Relaxed structures: CdZnTe2

Biaxial strain was applied to CdZnTe2 in the (0001) plane. Positive strain is tensile. The atoms and the rest of the lattice relaxed, so that the only stress is the imposed one.

CdZnTe2 (P3m1), -0.8% biaxial strain in the (0001) plane, relaxed in PBE (Quantum ESPRESSO):
{"group": "P3m1", "cell": {"a": 4.473, "c": 7.491}, "sites": [["Cd", "1b", "1/3", "2/3", 0.5073], ["Te", "1a", 0, 0, 0.3582], ["Te", "1b", "1/3", "2/3", 0.8879], ["Zn", "1a", 0, 0, 0.0006]]}

CdZnTe2 (P3m1), -1.6% biaxial strain in the (0001) plane, relaxed in PBE (Quantum ESPRESSO):
{"group": "P3m1", "cell": {"a": 4.437, "c": 7.529}, "sites": [["Cd", "1b", "1/3", "2/3", 0.5088], ["Te", "1a", 0, 0, 0.3568], ["Te", "1b", "1/3", "2/3", 0.887], ["Zn", "1a", 0, 0, 0.0014]]}

CdZnTe2 (P3m1), -2.4% biaxial strain in the (0001) plane, relaxed in PBE (Quantum ESPRESSO):
{"group": "P3m1", "cell": {"a": 4.401, "c": 7.567}, "sites": [["Cd", "1b", "1/3", "2/3", 0.5103], ["Te", "1a", 0, 0, 0.3554], ["Te", "1b", "1/3", "2/3", 0.886], ["Zn", "1a", 0, 0, 0.0023]]}

CdZnTe2 (P3m1), -2.4% biaxial strain in the (0001) plane, other dimensions held, relaxed in PBE (Quantum ESPRESSO):
{"group": "P3m1", "cell": {"a": 4.401, "c": 7.454}, "sites": [["Cd", "1b", "1/3", "2/3", 0.5094], ["Te", "1a", 0, 0, 0.3564], ["Te", "1b", "1/3", "2/3", 0.8873], ["Zn", "1a", 0, 0, 0.0008]]}
